Relaxed structures: Ga2AsSb

In Ga2AsSb, every Ga atom was replaced by Al or In. Each began in the structure of Ga2AsSb, and the atoms and the lattice relaxed within its symmetry.

Ga2AsSb (Pmn21), relaxed in r2SCAN (our DFT code):
{"group": "Pmn2_1", "cell": {"a": 4.179, "b": 8.364, "c": 5.874}, "sites": [["As", "2a", 0, 0.384, 0.2491], ["Ga", "2a", 0, 0.1396, 0.0173], ["Ga", "2a", 0, 0.613, 0.9837], ["Sb", "2a", 0, 0.8689, 0.2499]]}

Ga2AsSb (Pmn21), relaxed in SCAN (VASP):
{"group": "Pmn2_1", "cell": {"a": 4.183, "b": 8.352, "c": 5.862}, "sites": [["As", "2a", 0, 0.3842, 0.2497], ["Ga", "2a", 0, 0.1404, 0.0162], ["Ga", "2a", 0, 0.6137, 0.9842], ["Sb", "2a", 0, 0.8699, 0.2499]]}

Al2AsSb (Pmn21), relaxed in r2SCAN (our DFT code):
{"group": "Pmn2_1", "cell": {"a": 4.192, "b": 8.403, "c": 5.904}, "sites": [["Al", "2a", 0, 0.1407, 0.0186], ["Al", "2a", 0, 0.6117, 0.9827], ["As", "2a", 0, 0.385, 0.2502], ["Sb", "2a", 0, 0.868, 0.2485]]}

Al2AsSb (Pmn21), relaxed in SCAN (VASP):
{"group": "Pmn2_1", "cell": {"a": 4.188, "b": 8.393, "c": 5.898}, "sites": [["Al", "2a", 0, 0.1411, 0.0191], ["Al", "2a", 0, 0.6117, 0.9821], ["As", "2a", 0, 0.3854, 0.2502], ["Sb", "2a", 0, 0.868, 0.2486]]}

In2AsSb (Pmn21), relaxed in r2SCAN (our DFT code):
{"group": "Pmn2_1", "cell": {"a": 4.479, "b": 8.981, "c": 6.313}, "sites": [["As", "2a", 0, 0.3839, 0.2498], ["In", "2a", 0, 0.1386, 0.0172], ["In", "2a", 0, 0.6138, 0.9841], ["Sb", "2a", 0, 0.8689, 0.2489]]}

Al2AsSb (Pmn21), held on the lattice of Ga2AsSb, relaxed in r2SCAN (our DFT code):
{"group": "Pmn2_1", "cell": {"a": 4.179, "b": 8.364, "c": 5.874}, "sites": [["Al", "2a", 0, 0.1409, 0.0187], ["Al", "2a", 0, 0.6117, 0.9824], ["As", "2a", 0, 0.3852, 0.2505], ["Sb", "2a", 0, 0.868, 0.2484]]}
